Relaxed structures: ZrWMo2S8

In ZrWMo2S8, one Mo atom in 6 was replaced by Cr, Fe or Re. All runs used one cell of 36 atoms, in which the atoms and the lattice relaxed.

Cr substituting for Mo in ZrWMo2S8 (P-6m2), 1 in 6, relaxed in r2SCAN+rVV10:
{"group": "P31m", "cell": {"a": 5.64, "c": 24.751}, "sites": [["Cr", "1a", 0, 0, 0.2477], ["Mo", "1a", 0, 0, 0.7522], ["Mo", "2b", "1/3", "2/3", 0.2478], ["Mo", "2b", "1/3", "2/3", 0.7522], ["S", "1a", 0, 0, 0.0627], ["S", "1a", 0, 0, 0.4325], ["S", "1a", 0, 0, 0.566], ["S", "1a", 0, 0, 0.9388], ["S", "2b", "1/3", "2/3", 0.0628], ["S", "2b", "1/3", "2/3", 0.4323], ["S", "2b", "1/3", "2/3", 0.566], ["S", "2b", "1/3", "2/3", 0.9388], ["S", "3c", 0, 0.3218, 0.3078], ["S", "3c", 0, 0.3219, 0.1878], ["S", "3c", 0, 0.3333, 0.814], ["S", "3c", 0, 0.3333, 0.6904], ["W", "3c", 0, 0.3334, 0.0008], ["Zr", "3c", 0, 0.3334, 0.4992]]}

Cr substituting for Mo in ZrWMo2S8 (P-6m2), 1 in 6, relaxed in rVV10:
{"group": "P31m", "cell": {"a": 5.713, "c": 24.705}, "sites": [["Cr", "1a", 0, 0, 0.7521], ["Mo", "1a", 0, 0, 0.2479], ["Mo", "2b", "1/3", "2/3", 0.2479], ["Mo", "2b", "1/3", "2/3", 0.7521], ["S", "1a", 0, 0, 0.0622], ["S", "1a", 0, 0, 0.4332], ["S", "1a", 0, 0, 0.5683], ["S", "1a", 0, 0, 0.9364], ["S", "2b", "1/3", "2/3", 0.0622], ["S", "2b", "1/3", "2/3", 0.4332], ["S", "2b", "1/3", "2/3", 0.5685], ["S", "2b", "1/3", "2/3", 0.9362], ["S", "3c", 0, 0.6667, 0.3106], ["S", "3c", 0, 0.6667, 0.1852], ["S", "3c", 0, 0.6779, 0.813], ["S", "3c", 0, 0.678, 0.6911], ["W", "3c", 0, 0.6666, 0.9992], ["Zr", "3c", 0, 0.6666, 0.5008]]}

Fe substituting for Mo in ZrWMo2S8 (P-6m2), 1 in 6, spin-polarized, relaxed in r2SCAN+rVV10:
{"group": "P31m", "cell": {"a": 5.664, "c": 24.623}, "sites": [["Fe", "1a", 0, 0, 0.2482], ["Mo", "1a", 0, 0, 0.7521], ["Mo", "2b", "1/3", "2/3", 0.248], ["Mo", "2b", "1/3", "2/3", 0.7521], ["S", "1a", 0, 0, 0.0636], ["S", "1a", 0, 0, 0.4313], ["S", "1a", 0, 0, 0.5653], ["S", "1a", 0, 0, 0.9395], ["S", "2b", "1/3", "2/3", 0.0638], ["S", "2b", "1/3", "2/3", 0.4311], ["S", "2b", "1/3", "2/3", 0.5652], ["S", "2b", "1/3", "2/3", 0.9395], ["S", "3c", 0, 0.321, 0.3074], ["S", "3c", 0, 0.322, 0.1887], ["S", "3c", 0, 0.3333, 0.6902], ["S", "3c", 0, 0.3333, 0.8141], ["W", "3c", 0, 0.3334, 0.0016], ["Zr", "3c", 0, 0.3333, 0.4982]]}

Fe substituting for Mo in ZrWMo2S8 (P-6m2), 1 in 6, spin-polarized, relaxed in rVV10:
{"group": "P31m", "cell": {"a": 5.735, "c": 24.568}, "sites": [["Fe", "1a", 0, 0, 0.7515], ["Mo", "1a", 0, 0, 0.2481], ["Mo", "2b", "1/3", "2/3", 0.2481], ["Mo", "2b", "1/3", "2/3", 0.7514], ["S", "1a", 0, 0, 0.0619], ["S", "1a", 0, 0, 0.434], ["S", "1a", 0, 0, 0.5694], ["S", "1a", 0, 0, 0.9356], ["S", "2b", "1/3", "2/3", 0.0619], ["S", "2b", "1/3", "2/3", 0.4342], ["S", "2b", "1/3", "2/3", 0.5697], ["S", "2b", "1/3", "2/3", 0.9354], ["S", "3c", 0, 0.6667, 0.311], ["S", "3c", 0, 0.6667, 0.1852], ["S", "3c", 0, 0.6788, 0.8118], ["S", "3c", 0, 0.6797, 0.6911], ["W", "3c", 0, 0.6665, 0.9987], ["Zr", "3c", 0, 0.6667, 0.5017]]}

Re substituting for Mo in ZrWMo2S8 (P-6m2), 1 in 6, relaxed in r2SCAN+rVV10:
{"group": "P31m", "cell": {"a": 5.66, "c": 24.689}, "sites": [["Mo", "1a", 0, 0, 0.7516], ["Mo", "2b", "1/3", "2/3", 0.249], ["Mo", "2b", "1/3", "2/3", 0.7516], ["Re", "1a", 0, 0, 0.249], ["S", "1a", 0, 0, 0.0628], ["S", "1a", 0, 0, 0.4315], ["S", "1a", 0, 0, 0.5653], ["S", "1a", 0, 0, 0.9388], ["S", "2b", "1/3", "2/3", 0.0628], ["S", "2b", "1/3", "2/3", 0.4315], ["S", "2b", "1/3", "2/3", 0.5653], ["S", "2b", "1/3", "2/3", 0.9388], ["S", "3c", 0, 0.3288, 0.3101], ["S", "3c", 0, 0.3288, 0.1881], ["S", "3c", 0, 0.3333, 0.6898], ["S", "3c", 0, 0.3333, 0.8134], ["W", "3c", 0, 0.3333, 0.0008], ["Zr", "3c", 0, 0.3333, 0.4987]]}

Re substituting for Mo in ZrWMo2S8 (P-6m2), 1 in 6, relaxed in rVV10:
{"group": "P31m", "cell": {"a": 5.732, "c": 24.628}, "sites": [["Mo", "1a", 0, 0, 0.7516], ["Mo", "2b", "1/3", "2/3", 0.2489], ["Mo", "2b", "1/3", "2/3", 0.7516], ["Re", "1a", 0, 0, 0.2489], ["S", "1a", 0, 0, 0.0639], ["S", "1a", 0, 0, 0.4308], ["S", "1a", 0, 0, 0.5661], ["S", "1a", 0, 0, 0.9378], ["S", "2b", "1/3", "2/3", 0.064], ["S", "2b", "1/3", "2/3", 0.4307], ["S", "2b", "1/3", "2/3", 0.5661], ["S", "2b", "1/3", "2/3", 0.9378], ["S", "3c", 0, 0.3292, 0.3111], ["S", "3c", 0, 0.3293, 0.187], ["S", "3c", 0, 0.3333, 0.8144], ["S", "3c", 0, 0.3333, 0.6887], ["W", "3c", 0, 0.3334, 0.0009], ["Zr", "3c", 0, 0.3333, 0.4988]]}
